Monoclinic C5H4Cl2OS2 from first principles

C5H4Cl2OS2 was built from C5H4Br2OS2 (C2/c) by replacing Br by Cl.

The DFT code relaxed the cell in r2SCAN+D3(BJ), with the DFT code's soft PAW datasets, plane waves to 500 eV, Gaussian smearing of 0.02 eV. A copy was also relaxed with the hybrid HSE06+D3(BJ) and rVV10.

Computing times, on virtual CPUs of a shared AMD EPYC server
Method | k-points | One run
r2SCAN+D3(BJ) | 3×3×3 | 49 s on 1 CPU
rVV10 | 3×3×3 | 32 s on 1 CPU
r2SCAN+D3(BJ)-ATM | 3×3×3 | 23 s on 1 CPU
DD-r2SCANH+SOC | 2×2×2 | 3.4 min on 4 CPUs
HSE06+D3(BJ) | 2×2×2 | 63 s on 1 CPU
One run is the wall time to compute the 28-atom cell from scratch, at fixed geometry with those k-points, plus any analysis of its bands, orbitals and charges, which differs between methods. One run of DD-r2SCANH+SOC leaves out the run for its permittivity. Semilocal runs correct the energies, forces and stresses of HSE06+D3(BJ) for a coarse k-mesh, and a single run's time leaves them out.

The formation energy's elemental references include diamond-cubic C and the S8 molecule. HSE06+D3(BJ): In tests on layered crystals, this functional made a layer's own lattice about 1% too small, and put the layers about 3% too close. The HSE06+D3(BJ) k-mesh is coarse, which can put its gap about 0.05 eV off.

Monoclinic, C2/c (No. 15), with a = 14.522 Å, b = 7.821 Å, c = 7.293 Å, β = 106.6°
H 8f (0.1426, 0.302, 0.039), 8f (0.4438, 0.068, 0.121)
C 4e (0, 0.159, 1/4), 8f (0.4550, 0.336, 0.189), 8f (0.3991, 0.181, 0.109)
O 4e (0, 0.314, 1/4)
S 8f (0.0982, 0.033, 0.380)
Cl 8f (0.3112, 0.130, 0.236)

Property | r2SCAN+D3(BJ) | HSE06+D3(BJ) | rVV10
Band gap (eV) | 3.19 | 4.13 | 2.68
Formation energy (eV/atom) | −0.250 | −0.228 | −0.271
Volume per atom (Å³) | 14.17 | 14.30 | 14.01
Bulk modulus (GPa) | 12 | 11 | 14
Harmonic-mean electron mass (m_e) | 1.621 | 1.337 | 1.255
Harmonic-mean hole mass (m_e) | 1.51 | 1.58 | 1.35

In r2SCAN+D3(BJ) the gap is direct; the valence edge is mainly C p and S p; the conduction edge is mainly C p and Cl p. The hybrid DD-r2SCANH+SOC in a DFT program disagrees on the band gap, giving 5.44 eV.

At 0 K, rVV10 finds no imaginary vibration at the zone centre.